Crystal record: CdBe3Se2Te2 (Pm)

This crystal was built from CdZn3Se2Te2 (Pm; itself made from ZnTe by substitution) by replacing Zn by Be.

VASP relaxed the cell in PBEsol, with PBE PAW potentials (Be, Se, Cd, Te), a 450 eV cutoff, Gaussian smearing of 0.02 eV. A copy was also relaxed with the machine-learned potential PET-OMAD-S.

Computing times, on virtual CPUs of a shared server
Method | k-points | One run
PBEsol (VASP) | 4×6×4 | 65 s on 1 CPU
PET-OMAD-S | n/a | under 1 s on 1 CPU
One run is the wall time to compute the 8-atom cell from scratch, at fixed geometry with those k-points, plus any analysis of its bands, orbitals and charges, which differs between methods.

Spin-orbit coupling is left out of the properties listed below, though the crystal holds Te.

data_CdBe3Se2Te2
_symmetry_space_group_name_H-M 'Pm'
_symmetry_Int_Tables_number 6
_cell_length_a 6.899
_cell_length_b 3.95
_cell_length_c 6.933
_cell_angle_alpha 90
_cell_angle_beta 109.97
_cell_angle_gamma 90
loop_
_atom_site_label
_atom_site_fract_x
_atom_site_fract_y
_atom_site_fract_z
Be1 0.2679 0.5 0.2572
Be2 0.7341 0.5 0.7429
Be3 0.7318 0 0.2445
Se1 0.3968 0.5 0.5984
Se2 0.3849 0 0.1584
Cd1 0.2652 0 0.7605
Te1 0.8479 0 0.615
Te2 0.8715 0.5 0.1232

Cd has 3 Se at 2.59 to 2.60 and 1 Te at 2.71 Å.

Property | PBEsol | PET-OMAD-S
Band gap (eV) | 1.59 | n/a
Formation energy (eV/atom) | −0.477 | −0.486
Volume per atom (Å³) | 22.20 | 22.16
Bulk modulus (GPa) | n/a | 60
Harmonic-mean electron mass (m_e) | 0.180 | n/a
Harmonic-mean hole mass (m_e) | 0.29 | n/a

In PBEsol the gap is direct; the valence edge is mainly Te p and Se p; the conduction edge is mainly Cd s and Se s. Local-orbital BLYP+D3 in the program SIESTA disagrees on the band gap, giving 2.09 eV.

At 0 K, PET-OMAD-S finds no imaginary vibration in a supercell of 64 atoms.